Relaxed structures: SnO2

The amount of Se in SnO2 was varied, by putting it in place of one O atom in cells of 48, 24 and 12 atoms. In each cell the atoms and the lattice relaxed.

Se substituting for O in SnO2 (P42/mnm), 3.12% Se, relaxed in HSE06:
48
Lattice="-4.83 -4.8794 -6.4101 4.83 4.8794 -6.4101 4.7481 -4.7965 6.4101" pbc="T T T"
O 0.904 -0.988 -11.217
O -1.413 -1.521 -9.717
Sn 0.031 0.02 -9.65
Sn -2.238 -2.32 -8.113
Sn 2.379 -2.404 -8.023
O 0.935 -0.912 -8.049
Sn 2.347 2.354 -8.033
O 1.433 -3.331 -6.421
O -1.355 -1.468 -6.421
O 3.275 -1.414 -6.421
Sn 0.036 -0.001 -6.421
O 3.257 3.217 -6.421
Sn 4.655 4.565 -6.421
O 0.895 -5.779 -4.824
O 3.703 -4.007 -4.8
O -0.916 -3.907 -4.812
Sn 2.379 -2.404 -4.818
O 0.935 -0.912 -4.792
O 5.844 -0.709 -4.77
O 3.844 0.941 -4.823
Sn 2.347 2.354 -4.808
Sn -2.238 -2.32 -4.729
O -1.473 -6.354 -3.205
Sn -0.016 -4.82 -3.218
O 1.43 -3.301 -3.227
O 6.233 -3.29 -3.229
O 3.357 -1.475 -3.226
Sn 0.031 0.02 -3.191
Sn 4.814 0.059 -3.213
O 6.26 1.579 -3.204
O -1.413 -1.521 -3.124
O 1.014 -5.588 -1.661
O -0.986 -3.938 -1.608
O 3.836 -3.893 -1.627
Sn 2.4 -2.411 -1.624
O 0.904 -0.988 -1.625
O 5.725 -0.899 -1.607
O 3.914 0.973 -1.619
Se 0.947 -7.883 -0.01
Sn -0.005 -4.826 -0.01
O 1.43 -3.291 -0.01
O 6.177 -3.322 -0.01
O 3.326 -1.454 -0.01
Sn 4.813 0.03 -0.01
O 3.836 -3.893 1.606
Sn 2.4 -2.411 1.603
O 6.233 -3.29 3.208
O 3.703 -4.007 4.779

Se substituting for O in SnO2 (P42/mnm), 3.12% Se, relaxed in PBEsol:
48
Lattice="-4.8309 -4.8953 -6.4644 4.8309 4.8953 -6.4644 4.7572 -4.8201 6.4644" pbc="T T T"
O 0.927 -0.977 -11.304
O -1.406 -1.533 -9.798
Sn 0.027 0.022 -9.728
Sn -2.243 -2.337 -8.179
Sn 2.386 -2.419 -8.091
O 0.943 -0.913 -8.116
Sn 2.346 2.359 -8.104
O 1.427 -3.336 -6.475
O -1.348 -1.494 -6.475
O 3.271 -1.409 -6.475
Sn 0.038 -0.008 -6.475
O 3.266 3.212 -6.475
Sn 4.676 4.568 -6.475
O 0.908 -5.798 -4.862
O -0.927 -3.941 -4.859
Sn 2.386 -2.419 -4.859
O 3.841 0.931 -4.861
O 3.705 -4.038 -4.845
Sn -2.243 -2.337 -4.771
O 0.943 -0.913 -4.833
O 5.869 -0.694 -4.814
Sn 2.346 2.359 -4.846
O 1.424 -3.305 -3.253
O 6.23 -3.297 -3.262
O 3.379 -1.498 -3.257
O -1.452 -6.393 -3.229
Sn -0.011 -4.841 -3.245
O -1.406 -1.533 -3.152
Sn 0.027 0.022 -3.222
Sn 4.82 0.054 -3.241
O 6.255 1.59 -3.232
O 1.038 -5.589 -1.671
O -0.99 -3.964 -1.625
O 3.834 -3.922 -1.634
Sn 2.412 -2.423 -1.64
O 0.927 -0.977 -1.646
O 5.739 -0.903 -1.623
O 3.903 0.954 -1.627
Se 0.889 -7.871 -0.011
Sn 0 -4.831 -0.011
O 1.426 -3.285 -0.011
O 6.178 -3.335 -0.011
O 3.345 -1.476 -0.011
Sn 4.823 0.02 -0.011
O 3.834 -3.922 1.613
Sn 2.412 -2.423 1.619
O 6.23 -3.297 3.24
O 3.705 -4.038 4.824

Se substituting for O in SnO2 (P42/mnm), 6.25% Se, relaxed in HSE06:
24
Lattice="4.9865 4.907 0 4.8232 -4.7469 0 -4.9049 -0.08 -6.4611" pbc="T T T"
O -1.498 -1.55 -6.446
O 3.23 -1.402 -6.446
Sn -0.009 0.034 -6.446
Sn 4.589 -0.019 -6.446
Se -3.096 0.958 -6.446
O 1.555 1.489 -6.446
Sn 2.432 2.471 -4.861
O 0.922 -0.884 -4.826
O 3.88 0.98 -4.784
O -0.776 1.057 -4.79
O 0.829 3.788 -4.786
Sn 2.472 -2.248 -4.671
O 3.411 3.5 -3.331
O 1.489 -3.314 -3.194
Sn 0.034 0.059 -3.217
Sn 4.939 0.139 -3.214
O 1.571 1.513 -3.238
O 3.329 -1.326 -3.101
Sn 2.554 2.579 -1.761
O 3.799 -3.847 -1.648
Sn 2.35 -2.356 -1.571
O 0.747 -1.039 -1.646
O 5.827 -0.804 -1.606
O 4.129 1.137 -1.642

Se substituting for O in SnO2 (P42/mnm), 6.25% Se, relaxed in PBEsol:
24
Lattice="4.9986 4.9112 0 4.8457 -4.762 0 -4.9222 -0.0746 -6.5075" pbc="T T T"
O -1.488 -1.564 -6.493
O 3.23 -1.404 -6.493
Sn -0.003 0.035 -6.493
Sn 4.591 -0.003 -6.493
Se -3.07 0.916 -6.493
O 1.567 1.486 -6.493
O 0.927 -0.886 -4.862
Sn 2.431 2.476 -4.893
O 3.883 0.977 -4.811
O -0.769 1.072 -4.827
O 0.817 3.794 -4.827
Sn 2.484 -2.255 -4.707
O 3.416 3.511 -3.357
O 1.573 1.513 -3.257
O 1.497 -3.323 -3.221
Sn 0.033 0.058 -3.241
Sn 4.955 0.132 -3.237
O 3.34 -1.325 -3.121
Sn 2.561 2.582 -1.771
O 3.807 -3.86 -1.667
O 0.741 -1.042 -1.651
O 4.153 1.146 -1.651
Sn 2.355 -2.36 -1.585
O 5.849 -0.812 -1.616

Se substituting for O in SnO2 (P42/mnm), 6.25% Se, relaxed in r2SCAN:
24
Lattice="4.9936 4.9084 0 4.8285 -4.7466 0 -4.911 -0.0809 -6.4884" pbc="T T T"
O -1.493 -1.554 -6.474
O 3.225 -1.396 -6.474
Sn -0.007 0.032 -6.474
Sn 4.594 -0.018 -6.474
Se -3.102 0.958 -6.474
O 1.56 1.483 -6.474
Sn 2.433 2.47 -4.881
O 0.923 -0.886 -4.844
O 3.883 0.982 -4.802
O -0.769 1.07 -4.81
O 0.819 3.777 -4.809
Sn 2.481 -2.246 -4.689
O 3.415 3.511 -3.351
O 1.494 -3.319 -3.212
Sn 0.033 0.059 -3.231
Sn 4.944 0.139 -3.228
O 1.576 1.508 -3.247
O 3.332 -1.317 -3.108
Sn 2.564 2.582 -1.77
O 3.8 -3.846 -1.657
O 0.737 -1.051 -1.65
Sn 2.351 -2.357 -1.578
O 5.834 -0.805 -1.615
O 4.142 1.151 -1.649

Se substituting for O in SnO2 (P42/mnm), 6.25% Se, relaxed in r2SCAN+D3(BJ)-ATM:
24
Lattice="4.982 4.8952 0 4.8174 -4.734 0 -4.8997 -0.0806 -6.4814" pbc="T T T"
O -1.486 -1.551 -6.467
O 3.214 -1.391 -6.467
Sn -0.008 0.031 -6.467
Sn 4.582 -0.016 -6.467
Se -3.093 0.953 -6.467
O 1.558 1.475 -6.467
Sn 2.426 2.464 -4.876
O 0.922 -0.885 -4.839
O 3.872 0.979 -4.796
O -0.764 1.072 -4.805
O 0.813 3.762 -4.804
Sn 2.478 -2.239 -4.684
O 3.406 3.505 -3.35
O 1.491 -3.313 -3.21
Sn 0.034 0.058 -3.228
Sn 4.934 0.139 -3.224
O 1.574 1.502 -3.242
O 3.323 -1.309 -3.102
Sn 2.56 2.575 -1.768
O 3.79 -3.836 -1.656
Sn 2.344 -2.351 -1.576
O 0.731 -1.052 -1.648
O 5.821 -0.804 -1.613
O 4.136 1.152 -1.647

Se substituting for O in SnO2 (P42/mnm), 12.5% Se, relaxed in HSE06:
12
Lattice="-5.1652 -0.2403 -3.2151 5.1652 0.2403 -3.2151 -0.2485 -4.9998 -3.2151" pbc="T T T"
O -1.083 -4.005 -8.025
Sn -0.026 -4.763 -6.425
Se -3.489 -4.111 -6.425
O 1.496 -3.361 -6.425
Sn 2.494 -2.266 -4.889
O -1.083 -4.005 -4.824
O 0.821 -0.989 -4.769
Sn -2.671 -2.507 -4.746
O -1.733 -1.673 -3.21
O 3.395 -1.278 -3.21
Sn 4.886 0.08 -3.21
O 0.821 -0.989 -1.65

Se substituting for O in SnO2 (P42/mnm), 12.5% Se, relaxed in PBEsol:
12
Lattice="-5.14 -0.1891 -3.2563 5.14 0.1891 -3.2563 -0.1996 -4.96 -3.2563" pbc="T T T"
O -1.025 -3.929 -8.125
Sn -0.032 -4.785 -6.507
Se -3.38 -4.108 -6.507
O 1.539 -3.363 -6.507
Sn 2.5 -2.265 -4.959
O -1.025 -3.929 -4.889
Sn -2.64 -2.454 -4.798
O 0.803 -1.017 -4.835
O -1.652 -1.601 -3.251
O 3.352 -1.276 -3.251
Sn 4.855 0.064 -3.251
O 0.803 -1.017 -1.666

Se substituting for O in SnO2 (P42/mnm), 12.5% Se, relaxed in r2SCAN:
12
Lattice="-5.1357 -0.2061 -3.247 5.1357 0.2061 -3.247 -0.2158 -4.9598 -3.247" pbc="T T T"
O -1.051 -3.951 -8.104
Sn -0.045 -4.781 -6.488
Se -3.441 -4.059 -6.488
O 1.522 -3.354 -6.488
O -1.051 -3.951 -4.872
Sn 2.503 -2.258 -4.949
Sn -2.633 -2.464 -4.781
O 0.811 -1.008 -4.823
O -1.658 -1.61 -3.241
O 3.366 -1.28 -3.241
Sn 4.86 0.064 -3.241
O 0.811 -1.008 -1.66

Se substituting for O in SnO2 (P42/mnm), 12.5% Se, relaxed in r2SCAN+D3(BJ)-ATM:
12
Lattice="-5.1123 -0.1934 -3.248 5.1123 0.1934 -3.248 -0.2038 -4.9312 -3.248" pbc="T T T"
O -1.034 -3.918 -8.107
Sn -0.053 -4.773 -6.49
Se -3.41 -4.034 -6.49
O 1.527 -3.344 -6.49
Sn 2.498 -2.249 -4.953
O -1.034 -3.918 -4.874
Sn -2.615 -2.442 -4.78
O 0.804 -1.012 -4.827
O -1.628 -1.585 -3.242
O 3.345 -1.274 -3.242
Sn 4.838 0.059 -3.242
O 0.804 -1.012 -1.658
